Crystal record: Ru3Cu2NiAl6 (P-3m1)

This crystal was built from Ru3Co2NiAl6 (P-3m1; itself made from RuCoAl2 by substitution) by replacing Co by Cu.

The geometry is from r2SCAN (VASP, 500 eV cutoff) under symmetry constraints. Values from PBEsol (VASP) and the machine-learned potential SevenNet-l3i5 follow a separate relaxation.

Computing times, on virtual CPUs of a shared Intel Xeon server
Method | k-points | One run
r2SCAN (VASP) | 10×10×4 | not given
r2SCAN (GPAW) | 10×10×4 | 4 min on 8 CPUs
PBEsol (VASP) | 10×10×4 | not given
SCAN (VASP) | 10×10×4 | not given
SevenNet-l3i5 | n/a | 1.2 s on 1 CPU
One run is the wall time to compute the 12-atom cell from scratch, at fixed geometry with those k-points, plus any analysis of its bands, orbitals and charges, which differs between methods.

The properties listed below are for a state with no moment on Ni. The density of states is a broadened average over interpolated bands, and can be 20% or more from the value at the Fermi level itself.

data_Ru3Cu2NiAl6
_symmetry_space_group_name_H-M 'P-3m1'
_symmetry_Int_Tables_number 164
_cell_length_a 4.174
_cell_length_b 4.174
_cell_length_c 10.238
_cell_angle_alpha 90
_cell_angle_beta 90
_cell_angle_gamma 120
loop_
_atom_site_label
_atom_site_fract_x
_atom_site_fract_y
_atom_site_fract_z
Al1 0 0 0.2534
Al2 0.6667 0.3333 0.4193
Al3 0.3333 0.6667 0.0842
Cu1 0.6667 0.3333 0.1688
Ni1 0 0 0.5
Ru1 0.3333 0.6667 0.3339
Ru2 0 0 0

Method | Formation energy (eV/atom) | Volume per atom (Å³) | Bulk modulus (GPa) | Density of states within 0.4 eV of E_F (states/eV per atom)
r2SCAN | −0.573 | 12.87 | n/a | 0.41
PBEsol | −0.514 | 12.84 | n/a | 0.42
SevenNet-l3i5 | −0.558 | 13.21 | 174 | n/a

It has no band gap in r2SCAN.

At 0 K, SevenNet-l3i5 finds no imaginary vibration in a supercell of 48 atoms.